Relaxed structures from a DFT study of As on P's site in GaP (F-43m); neutral

They can include metastable forms, forms that only their symmetry keeps from distorting, and reference structures, such as a clean host or a free molecule. Many lattices were held, and may come from another functional.

A supercell with the defect (1 As, 32 Ga and 31 P atoms), relaxed in r2SCAN:
64
Lattice="0 10.9335 0 -10.9335 0 0 0 0 10.9335" pbc="T T T"
Ga -5.466 0 0.001
Ga -2.735 2.733 0.001
Ga -5.462 5.471 0
Ga 0 5.468 0.001
Ga -8.201 8.198 0.001
Ga -2.739 8.194 0
As -9.566 1.367 1.366
P -4.099 1.367 1.366
P -6.823 4.111 1.366
P -1.376 4.111 1.366
P -9.566 6.834 1.366
P -4.099 6.834 1.366
P -6.822 9.557 1.366
P -1.376 9.557 1.366
Ga -2.735 0 2.734
Ga -5.466 2.733 2.734
Ga -8.201 5.468 2.734
Ga -2.739 5.471 2.735
Ga -5.462 8.194 2.735
Ga 0 8.198 2.734
Ga -0.034 2.766 2.767
Ga -8.167 10.9 2.767
P -6.822 1.368 4.11
P -1.376 1.367 4.11
P -9.566 4.111 4.11
P -4.1 4.101 4.1
P -6.832 6.834 4.1
P -1.367 6.834 4.1
P -9.566 9.557 4.11
P -4.099 9.567 4.1
Ga 0 0 5.469
Ga -8.201 2.733 5.469
Ga -2.739 2.733 5.472
Ga -5.467 5.466 5.467
Ga -0.001 5.471 5.472
Ga -8.2 8.194 5.473
Ga -2.734 8.2 5.467
Ga -5.462 10.932 5.472
P -9.566 1.367 6.833
P -4.099 1.367 6.833
P -6.832 4.101 6.832
P -1.367 4.101 6.833
P -9.566 6.834 6.833
P -4.099 6.834 6.833
P -6.832 9.567 6.833
P -1.367 9.567 6.832
Ga -8.201 0 8.199
Ga -5.462 2.733 8.196
Ga 0 2.733 8.199
Ga -8.2 5.471 8.196
Ga -2.734 5.466 8.201
Ga -5.467 8.2 8.201
Ga -0.001 8.194 8.196
Ga -2.739 10.932 8.196
P -6.822 1.367 9.556
P -1.376 1.368 9.556
P -9.566 4.111 9.556
P -4.099 4.101 9.565
P -6.832 6.834 9.565
P -1.367 6.834 9.566
P -9.566 9.557 9.556
P -4.1 9.567 9.566
Ga -8.167 2.766 10.901
Ga -0.034 10.9 10.901

A supercell with the defect (1 As, 108 Ga and 107 P atoms), relaxed in r2SCAN:
216
Lattice="0 16.4002 0 -16.4002 0 0 0 0 16.4002" pbc="T T T"
Ga -10.932 0.001 0.001
Ga -5.467 -0.001 -0.001
Ga -8.2 2.734 -0.001
Ga -2.735 2.733 0.001
Ga -10.925 5.475 -0.001
Ga -5.468 5.467 -0.001
Ga 0.001 5.469 0.001
Ga -13.666 8.201 -0.001
Ga -8.198 8.202 -0.001
Ga -2.734 8.201 -0.001
Ga -10.933 10.933 -0.001
Ga -5.469 10.931 -0.001
Ga -0.001 10.933 -0.001
Ga -13.667 13.665 0.001
Ga -8.199 13.666 -0.001
Ga -2.742 13.658 0
As -15.034 1.367 1.367
P -9.565 1.367 1.367
P -4.102 1.367 1.367
P -12.288 4.112 1.367
P -6.833 4.1 1.367
P -1.379 4.112 1.367
P -15.034 6.835 1.367
P -9.562 6.839 1.368
P -4.105 6.839 1.366
P -12.3 9.567 1.367
P -6.833 9.567 1.367
P -1.367 9.567 1.367
P -15.033 12.299 1.367
P -9.562 12.295 1.366
P -4.105 12.295 1.368
P -12.288 15.021 1.367
P -6.833 15.033 1.367
P -1.379 15.021 1.367
Ga -8.2 -0.001 2.734
Ga -2.735 0.001 2.733
Ga -10.932 2.733 2.733
Ga -5.467 2.734 2.734
Ga -13.667 5.469 2.733
Ga -8.199 5.467 2.734
Ga -2.742 5.475 2.734
Ga -10.933 8.201 2.734
Ga -5.469 8.202 2.734
Ga -0.001 8.201 2.734
Ga -13.666 10.933 2.734
Ga -8.198 10.931 2.734
Ga -2.734 10.933 2.734
Ga -10.925 13.658 2.734
Ga -5.468 13.666 2.734
Ga 0.001 13.665 2.733
Ga -0.035 2.768 2.768
Ga -13.632 16.366 2.768
P -12.288 1.367 4.112
P -6.833 1.367 4.1
P -1.379 1.367 4.112
P -15.034 4.112 4.112
P -9.566 4.1 4.1
P -4.102 4.101 4.101
P -12.3 6.834 4.1
P -6.834 6.834 4.101
P -1.368 6.835 4.101
P -15.033 9.567 4.1
P -9.566 9.567 4.101
P -4.101 9.567 4.101
P -12.299 12.299 4.101
P -6.833 12.299 4.101
P -1.367 12.299 4.1
P -15.034 15.021 4.112
P -9.565 15.032 4.101
P -4.101 15.033 4.1
Ga -10.925 0 5.475
Ga -5.468 0 5.467
Ga 0.001 0.001 5.469
Ga -13.667 2.733 5.469
Ga -8.199 2.734 5.467
Ga -2.742 2.734 5.475
Ga -10.933 5.467 5.467
Ga -5.468 5.468 5.468
Ga 0 5.475 5.475
Ga -13.666 8.201 5.467
Ga -8.2 8.2 5.467
Ga -2.734 8.201 5.468
Ga -10.933 10.933 5.468
Ga -5.467 10.934 5.467
Ga 0 10.933 5.467
Ga -13.666 13.658 5.475
Ga -8.199 13.666 5.468
Ga -2.733 13.667 5.467
P -15.033 1.367 6.835
P -9.562 1.368 6.839
P -4.105 1.366 6.839
P -12.3 4.1 6.834
P -6.834 4.101 6.834
P -1.368 4.101 6.835
P -15.033 6.839 6.839
P -9.567 6.833 6.833
P -4.1 6.834 6.834
P -12.299 9.567 6.834
P -6.833 9.567 6.834
P -1.367 9.567 6.834
P -15.034 12.295 6.839
P -9.566 12.3 6.834
P -4.1 12.3 6.833
P -12.299 15.032 6.835
P -6.833 15.033 6.834
P -1.367 15.033 6.834
Ga -13.666 -0.001 8.201
Ga -8.198 -0.001 8.202
Ga -2.734 0 8.201
Ga -10.933 2.734 8.201
Ga -5.469 2.734 8.202
Ga -0.001 2.734 8.201
Ga -13.666 5.467 8.201
Ga -8.2 5.467 8.2
Ga -2.734 5.468 8.201
Ga -10.933 8.2 8.2
Ga -5.467 8.2 8.2
Ga -0.001 8.202 8.202
Ga -13.666 10.931 8.202
Ga -8.2 10.933 8.2
Ga -2.734 10.934 8.2
Ga -10.933 13.666 8.201
Ga -5.467 13.666 8.2
Ga 0 13.666 8.201
P -12.3 1.367 9.567
P -6.833 1.367 9.567
P -1.367 1.367 9.567
P -15.033 4.1 9.567
P -9.566 4.101 9.567
P -4.101 4.101 9.567
P -12.299 6.834 9.567
P -6.833 6.834 9.567
P -1.367 6.834 9.567
P -15.033 9.567 9.567
P -9.566 9.567 9.567
P -4.1 9.567 9.567
P -12.299 12.299 9.567
P -6.833 12.3 9.567
P -1.367 12.299 9.567
P -15.033 15.033 9.567
P -9.566 15.033 9.567
P -4.101 15.033 9.567
Ga -10.933 -0.001 10.933
Ga -5.469 -0.001 10.931
Ga -0.001 -0.001 10.933
Ga -13.666 2.734 10.933
Ga -8.198 2.734 10.931
Ga -2.734 2.734 10.933
Ga -10.932 5.468 10.933
Ga -5.467 5.467 10.934
Ga -0.001 5.467 10.933
Ga -13.666 8.202 10.931
Ga -8.2 8.2 10.933
Ga -2.734 8.2 10.934
Ga -10.933 10.934 10.934
Ga -5.467 10.933 10.933
Ga -0.001 10.931 10.931
Ga -13.666 13.666 10.933
Ga -8.2 13.666 10.934
Ga -2.734 13.666 10.932
P -15.034 1.367 12.299
P -9.562 1.366 12.295
P -4.105 1.368 12.295
P -12.299 4.101 12.298
P -6.833 4.101 12.299
P -1.367 4.1 12.299
P -15.034 6.839 12.295
P -9.566 6.834 12.3
P -4.1 6.833 12.3
P -12.299 9.567 12.299
P -6.833 9.567 12.3
P -1.367 9.567 12.299
P -15.033 12.295 12.295
P -9.567 12.3 12.3
P -4.1 12.3 12.3
P -12.3 15.033 12.299
P -6.834 15.033 12.299
P -1.368 15.032 12.298
Ga -13.667 0.001 13.665
Ga -8.199 -0.001 13.666
Ga -2.742 -0.001 13.658
Ga -10.925 2.734 13.658
Ga -5.468 2.734 13.666
Ga 0.001 2.733 13.665
Ga -13.666 5.475 13.658
Ga -8.199 5.468 13.666
Ga -2.733 5.467 13.667
Ga -10.932 8.201 13.666
Ga -5.467 8.2 13.666
Ga -0.001 8.201 13.666
Ga -13.666 10.933 13.666
Ga -8.2 10.934 13.666
Ga -2.734 10.933 13.666
Ga -10.933 13.667 13.667
Ga -5.468 13.666 13.666
Ga -0.001 13.658 13.658
P -12.288 1.367 15.021
P -6.833 1.367 15.033
P -1.379 1.367 15.021
P -15.033 4.112 15.021
P -9.565 4.101 15.032
P -4.101 4.1 15.033
P -12.299 6.835 15.032
P -6.833 6.834 15.033
P -1.367 6.834 15.033
P -15.033 9.567 15.033
P -9.566 9.567 15.033
P -4.101 9.567 15.033
P -12.3 12.299 15.033
P -6.834 12.299 15.033
P -1.368 12.299 15.032
P -15.034 15.021 15.021
P -9.566 15.033 15.033
P -4.102 15.032 15.032
Ga -13.632 2.768 16.365
Ga -0.035 16.366 16.366

A supercell with the defect (1 As, 32 Ga and 31 P atoms), relaxed in HSE06 with r2SCAN's correction to the forces for the k-mesh:
64
Lattice="0 10.9251 0 -10.9251 0 0 0 0 10.9251" pbc="T T T"
Ga -5.462 0 0.001
Ga -2.733 2.731 0.001
Ga -5.458 5.467 0
Ga 0 5.464 0.001
Ga -8.194 8.192 0.001
Ga -2.737 8.188 0
As -9.559 1.366 1.365
P -4.096 1.366 1.365
P -6.817 4.108 1.366
P -1.375 4.108 1.365
P -9.559 6.829 1.365
P -4.097 6.829 1.365
P -6.817 9.55 1.365
P -1.376 9.55 1.365
Ga -2.733 0 2.732
Ga -5.462 2.731 2.732
Ga -8.194 5.464 2.732
Ga -2.737 5.467 2.732
Ga -5.458 8.188 2.732
Ga 0 8.192 2.732
Ga -0.034 2.764 2.765
Ga -8.161 10.891 2.765
P -6.817 1.366 4.107
P -1.375 1.366 4.107
P -9.559 4.108 4.107
P -4.097 4.098 4.097
P -6.827 6.828 4.097
P -1.366 6.829 4.097
P -9.559 9.55 4.107
P -4.096 9.559 4.097
Ga -5.458 -0.001 5.468
Ga 0 0 5.464
Ga -8.194 2.731 5.464
Ga -2.737 2.731 5.468
Ga -5.463 5.462 5.463
Ga -0.001 5.467 5.468
Ga -8.194 8.188 5.468
Ga -2.732 8.193 5.463
P -9.559 1.366 6.828
P -4.096 1.366 6.828
P -6.827 4.098 6.827
P -1.366 4.098 6.828
P -9.559 6.829 6.828
P -4.096 6.829 6.828
P -6.827 9.559 6.828
P -1.366 9.559 6.827
Ga -8.194 0 8.193
Ga -2.737 -0.001 8.189
Ga -5.458 2.731 8.189
Ga 0 2.731 8.193
Ga -8.194 5.467 8.189
Ga -2.732 5.462 8.194
Ga -5.463 8.193 8.194
Ga -0.001 8.188 8.189
P -6.817 1.366 9.549
P -1.375 1.366 9.549
P -9.559 4.108 9.549
P -9.559 9.55 9.549
P -4.096 4.098 9.558
P -6.827 6.829 9.558
P -1.366 6.828 9.558
P -4.097 9.559 9.558
Ga -8.161 2.764 10.892
Ga -0.034 10.891 10.892

A supercell with the defect (1 As, 32 Ga and 31 P atoms), relaxed in PBEsol with r2SCAN's correction to the forces for the k-mesh:
64
Lattice="0 10.9486 0 -10.9486 0 0 0 0 10.9486" pbc="T T T"
Ga -5.474 -0.001 0.001
Ga -2.739 2.736 0.001
Ga -5.47 5.479 0
Ga -0.001 5.475 0.001
Ga -8.212 8.209 0.001
Ga -2.743 8.206 0
As -9.579 1.369 1.368
P -4.105 1.369 1.368
P -6.831 4.117 1.369
P -1.379 4.117 1.367
P -9.579 6.844 1.368
P -4.105 6.844 1.368
P -6.831 9.57 1.367
P -1.379 9.57 1.369
Ga -2.739 -0.001 2.738
Ga -5.474 2.736 2.738
Ga -8.212 5.475 2.738
Ga -2.743 5.479 2.738
Ga -5.47 8.205 2.738
Ga -0.001 8.209 2.738
Ga -0.035 2.771 2.772
Ga -8.178 10.914 2.772
P -6.831 1.37 4.116
P -1.379 1.368 4.116
P -9.579 4.117 4.116
P -4.105 4.107 4.106
P -6.842 6.843 4.106
P -1.369 6.844 4.106
P -9.58 9.57 4.116
P -4.105 9.58 4.106
Ga -0.001 -0.001 5.477
Ga -8.212 2.736 5.476
Ga -2.743 2.737 5.48
Ga -5.475 5.474 5.475
Ga -0.001 5.479 5.48
Ga -8.211 8.206 5.48
Ga -2.738 8.211 5.475
Ga -5.47 10.947 5.48
P -9.579 1.369 6.842
P -4.105 1.369 6.842
P -6.842 4.107 6.842
P -1.368 4.107 6.842
P -9.579 6.844 6.842
P -4.105 6.844 6.842
P -6.842 9.58 6.842
P -1.369 9.58 6.842
Ga -8.212 -0.001 8.211
Ga -5.47 2.737 8.207
Ga -0.001 2.736 8.211
Ga -8.211 5.479 8.207
Ga -2.738 5.474 8.212
Ga -5.475 8.211 8.212
Ga -0.001 8.205 8.207
Ga -2.743 10.947 8.207
P -6.831 1.368 9.569
P -1.379 1.37 9.569
P -9.58 4.117 9.569
P -4.105 4.107 9.579
P -6.842 6.844 9.579
P -1.368 6.843 9.579
P -9.579 9.57 9.569
P -4.105 9.58 9.579
Ga -8.178 2.771 10.915
Ga -0.035 10.914 10.915
